Ti5WGa2 (I4/mmm)

Ti5WGa2 was modelled from Ti5WZn2 (I4/mmm) by replacing Zn by Ga.

Method
Structure relaxed by r2SCAN in a DFT program. Relaxed separately: PBEsol.

Computing times, on virtual CPUs of a shared AMD EPYC server
Method | k-points | One run
r2SCAN | 8×8×8 | 64 s on 1 CPU
PBEsol | 8×8×8 | 31 s on 1 CPU
r2SCAN+SOC | 8×8×8 | 57 s on 2 CPUs
HSE06 | 7×7×7 | 62 s on 6 CPUs
One run is the wall time to compute the 8-atom cell from scratch, at fixed geometry with those k-points, plus any analysis of its bands, orbitals and charges, which differs between methods.

The resistivity is only the part that phonons cause in a perfect, ordered crystal, by the Boltzmann equation with harmonic phonons and no thermal expansion. In tests, half of 74 compounds measured 1.1 to 2 times r2SCAN's value, or 1.2 to 2.1 times PBEsol's, in part from their defects. A quarter measured more, carbides often several times as much, and a few about a third less than was computed. Spin-orbit coupling is left out, and can matter with W: in tests with Ta, W, Re, Ir and Pt, leaving it out put the resistivity 4 to 36% low. With a mean free path under about 3 nm a real metal's resistivity begins to saturate. That is left out, and may be why PBEsol puts titanium's and vanadium's about 25% high. Vanadium's is 60% high in r2SCAN, which makes its coupling too strong. The mean over directions is the inverse of the mean conductivity, and is near a polycrystal's value.

Structure
{"space_group": "I4/mmm (No. 139)", "abc_angstrom": [4.604, 4.604, 12.105], "angles": [90, 90, 90], "sites": [["Ti", "2a", 0, 0, 0], ["Ti", "8g", 0, 0.5, 0.1236], ["Ga", "4e", 0, 0, 0.2501], ["W", "2b", 0, 0, 0.5]]}

Properties
Method | Formation energy (eV/atom) | Volume per atom (Å³) | Resistivity from phonons at 300 K (mean over directions), in μΩ cm | Bulk modulus (GPa)
r2SCAN | −0.309 | 16.04 | n/a | n/a
PBEsol | −0.314 | 15.63 | 69.9 | 142

It has no band gap in r2SCAN, and the states at the Fermi level are mainly Ti d. It has none in HSE06 either.

Stability
At 0 K, r2SCAN finds no imaginary vibration in a supercell of 216 atoms.